Crystal record: Ta3Te4 (C2/m)

The starting structure is that of V3Te4 (C2/m), with V replaced by Ta.

We optimised the atoms and lattice with plane-wave PBE, keeping the symmetry. For comparison we relaxed it with the machine-learned potential PET-OMat-S.

Computing times, on virtual CPUs of a shared Intel Xeon (Granite Rapids) server
Method | k-points | One run
PBE | 11×7×11 | 3.4 min on 2 CPUs
r2SCAN+SOC | 11×7×11 | 10 min on 6 CPUs
PET-OMat-S | n/a | under 1 s on 1 CPU
One run is the wall time to compute the 7-atom cell from scratch, at fixed geometry with those k-points, plus any analysis of its bands, orbitals and charges, which differs between methods.

A machine-learned potential finds that this structure, once disturbed, distorts and gains at least 40 meV per atom. The density of states is a broadened average over interpolated bands, and can be 20% or more from the value at the Fermi level itself.

{"space_group": "C2/m (No. 12)", "abc_angstrom": [15.141, 3.57, 6.818], "angles": [90, 113.98, 90], "sites": [["Te", "4i", 0.3595, 0, 0.0296], ["Te", "4i", 0.0977, 0, 0.4437], ["Ta", "4i", 0.2546, 0, 0.3345], ["Ta", "2a", 0, 0, 0]]}

Formation energy (eV/atom): PBE gives −0.195, PET-OMat-S gives −0.215
Volume per atom (Å³): PBE gives 24.05, PET-OMat-S gives 24.10
Bulk modulus (GPa): PET-OMat-S gives 75
Density of states at E_F (states/eV per atom): PBE gives 0.51

It has no band gap in PBE, and the states at the Fermi level are mainly Ta d.

At 0 K, PET-OMat-S finds it unstable, with imaginary vibration in a supercell of 28 atoms (down to 52i cm⁻¹).